Relaxed structures: B2S2O9

One point defect at a time was put into a sheet of B2S2O9: B vacancy; O vacancy (site 5 of 5). The perfect cell has 52 atoms. Its lattice was held, and the atoms relaxed.

A sheet of B2S2O9, relaxed in PBEsol:
52
Lattice="8.4111 0 0 -4.2056 7.7881 0 0 0 20.1816" pbc="T T F"
O -0.592 2.298 6.493
O 3.614 2.298 6.493
O -2.694 6.192 6.493
O 1.511 6.192 6.493
S -0.009 2.406 7.778
S 4.196 2.406 7.778
O 1.113 3.426 7.771
O 5.319 3.426 7.771
S -2.112 6.3 7.778
S 2.093 6.3 7.778
O -0.989 7.32 7.771
O 3.216 7.32 7.771
O 0.657 1.152 8.321
O 4.863 1.152 8.321
O -1.445 5.046 8.321
O 2.76 5.046 8.321
B 2.098 3.783 8.843
B 6.304 3.783 8.843
B -0.005 7.677 8.843
B 4.201 7.677 8.843
O -0.991 2.78 8.887
O 3.214 2.78 8.887
O -3.094 6.674 8.887
O 1.112 6.674 8.887
O 3.616 0 10.091
O 7.822 0 10.091
O 1.514 3.894 10.091
O 5.719 3.894 10.091
B -0.005 0.111 11.339
B 4.201 0.111 11.339
O 1.112 1.114 11.294
O 5.317 1.114 11.294
B -2.107 4.005 11.339
B 2.098 4.005 11.339
O -0.991 5.008 11.294
O 3.214 5.008 11.294
O -1.445 2.742 11.86
O 2.76 2.742 11.86
O -3.548 6.636 11.86
O 0.657 6.636 11.86
O 3.216 0.468 12.411
O 7.422 0.468 12.411
S 2.093 1.488 12.404
S 6.299 1.488 12.404
O 1.113 4.362 12.411
O 5.319 4.362 12.411
S -0.009 5.383 12.404
S 4.196 5.383 12.404
O 1.511 1.596 13.689
O 5.717 1.596 13.689
O -0.592 5.49 13.689
O 3.614 5.49 13.689
